Magnetic moments of Fe4SbAs (F-43m)

The starting structure is that of MnCoSb (F-43m), with Co replaced by Fe, the Sb on one of its sites replaced by As, and Mn replaced by Fe.

VASP relaxed the atoms and the lattice in PBE, with PBE PAW potentials (Fe_pv, As, Sb), a 520 eV cutoff, Gaussian smearing of 0.1 eV and 4×4×4 k-points along the computed cell's own vectors. The spins are collinear and spin–orbit coupling is left out, so no moment has an orbital part. An atom's moment is the part within a sphere round it, so the atoms' moments needn't add up to the cell's. In a test, such moments on V to Ni lay typically 0.2 to 0.4 μB from measured ordered moments.

Computing times, on virtual CPUs of a shared Intel Xeon server
Method | k-points | Work | Runs | Total CPU time
PBE (VASP) | 4×4×4 | 1 cell of 24 atoms, relaxed | 2 | 1.7 h
A total includes any relaxation, mostly from another method's geometry, and further runs for band edges, spin states, other properties or references, whose cells and meshes can differ.

The PBE formation energy is against the pure elements, each relaxed by the same method, and has no fitted corrections. In a test on known compounds, such values lay typically 0.05 eV per atom from measured enthalpies, and over 0.18 in one case of ten.

The crystal is cubic, F-43m (No. 216), with a = 11.232 Å. These and the sites are of the conventional cell, and the computed one has 24 atoms.

Element | Site | Position | Spin moment in PBE (μB)
Fe | 16e | 0.1221, 0.1221, 0.3779 | 2.55
Fe | 16e | 0.1332, 0.1332, 0.8668 | 2.42
Fe | 4c | 1/4, 1/4, 1/4 | 2.00
Fe | 4b | 0, 0, 1/2 | 0.23
Fe | 24g | 0.0010, 1/4, 3/4 | 1.12
As | 16e | 0.1246, 0.1246, 0.6246 | −0.05
Sb | 16e | 0.1098, 0.1098, 0.1098 | −0.04

Property | Method and value
Net spin moment of the 24-atom cell | PBE gives 28.27 μB
Formation energy | PBE gives 0.032 eV/atom
Volume | PBE gives 14.76 Å³ per atom

In PBE the state given has parallel spins, and no gap or one of under 0.1 eV. Its spins started with sizes of 3 μB on Fe. The crystal was relaxed from a start with parallel spins. No other order was tried, so the true one is left open. The relaxation kept the symmetry of the atoms and their starting spins. Any distortions of under 0.02 Å were then averaged out.

As the formation energy is positive, the crystal is unstable against its elements in this method.